MnCuCd2 (P4/mmm)

MnCuCd2 was modelled from MnCuZn2 (P4/mmm; itself made from MnZn by substitution) by replacing Zn by Cd.

Structure relaxed by PBE in the program VASP. Relaxed separately: the machine-learned potential MACE-MPA-0.

Computing times, on virtual CPUs of a shared server
Method | k-points | One run
PBE (VASP) | 13×13×5 | 4.3 min on 1 CPU
MACE-MPA-0 | n/a | under 1 s on 1 CPU
One run is the wall time to compute the 4-atom cell from scratch, at fixed geometry with those k-points, plus any analysis of its bands, orbitals and charges, which differs between methods.

The density of states is a broadened average over interpolated bands, and can be 20% or more from the value at the Fermi level itself. In a related crystal, the mean Fermi velocity still moved on a denser k-mesh. The formation energy's elemental references include antiferromagnetic fcc Mn. The Fermi velocity is from interpolated bands, which at times puts it 10 to 20% too low. Bulk MnCuCd2 was computed with parallel spins. At its relaxed geometry under PBE, one antiparallel start ends about 105 meV per magnetic atom higher, and no other order was tried.

The crystal is tetragonal (P4/mmm). Its primitive cell in extended XYZ format, in Å:
4
Lattice="3.0762 0 0 0 3.0762 0 0 0 7.2614" pbc="T T T"
Mn 0 0 0
Cu 0 0 3.631
Cd 1.538 1.538 1.904
Cd 1.538 1.538 5.357

At 0 K, MACE-MPA-0 finds no imaginary vibration in a supercell of 64 atoms. In PBE it is unstable against its elements.

Property | PBE | MACE-MPA-0
Formation energy (eV/atom) | 0.178 | 0.155
Spin moment per atom (μB) | 0.91 | n/a
Volume per atom (Å³) | 17.18 | 17.19
Bulk modulus (GPa) | n/a | 81
Density of states at E_F (states/eV per atom) | 0.63 | n/a
Mean Fermi velocity (10⁵ m/s) | 4.9 | n/a

It has no band gap in PBE, and the states at the Fermi level are mainly Mn d.